Orthorhombic Ti3Ru3IrRh2Al3 from first principles

This crystal was derived from TiRuRhAl (F-43m) by replacing 33.3% of the Rh by Ir in an ordered pattern.

Structure relaxed by r2SCAN in our DFT code. Also run on that structure: G0W0@HSE06 (VASP). Relaxed separately: PBEsol (our DFT code) and the machine-learned potential PET-OMat-S.

Computing times, on virtual CPUs of a shared AMD EPYC server
Method | k-points | One run
r2SCAN (our DFT code) | 7×7×7 | 2.3 min on 1 CPU
PBEsol (our DFT code) | 7×7×7 | 2.2 min on 1 CPU
LAK (VASP) | 7×7×7 | not given
HSE06 (our DFT code) | 7×7×7 | 60 s on 12 CPUs
G0W0@HSE06 (VASP) | 3×3×3 | not given
PET-OMat-S | n/a | under 1 s on 1 CPU
One run is the wall time to compute the 12-atom cell from scratch, at fixed geometry with those k-points, plus any analysis of its bands, orbitals and charges, which differs between methods.

The G0W0@HSE06 gap is rough, as its basis and k-mesh aren't fully converged. Spin-orbit coupling is left out of the properties listed below, though the crystal holds Ir.

{"space_group": "Imm2 (No. 44)", "abc_angstrom": [4.279, 12.84, 6.052], "angles": [90, 90, 90], "sites": [["Al", "2a", 0, 0, 0.4994], ["Al", "4d", 0, 0.3333, 0.5003], ["Ti", "2a", 0, 0, 0.0004], ["Ti", "4d", 0, 0.3331, 0.9998], ["Ru", "2b", 0.5, 0, 0.2506], ["Ru", "4d", 0, 0.1666, 0.7497], ["Ir", "2b", 0, 0.5, 0.25], ["Rh", "4d", 0, 0.1669, 0.25]]}

Property | r2SCAN | G0W0@HSE06 | PBEsol | PET-OMat-S
Band gap (eV) | 0.11 | 0.60 | 0.00 | n/a
Formation energy (eV/atom) | −1.070 | n/a | −0.961 | −0.952
Volume per atom (Å³) | 13.85 | n/a | 13.68 | 14.12
Bulk modulus (GPa) | n/a | n/a | 233 | 206
Shear modulus (GPa) | n/a | n/a | 132 | 113
Debye temperature from elasticity (K) | n/a | n/a | 519 | 483

evGW0@r2SCAN in the program VASP has no result, as it needs a gap in the underlying bands, and they have none.

At 0 K, r2SCAN finds no imaginary vibration at the zone centre.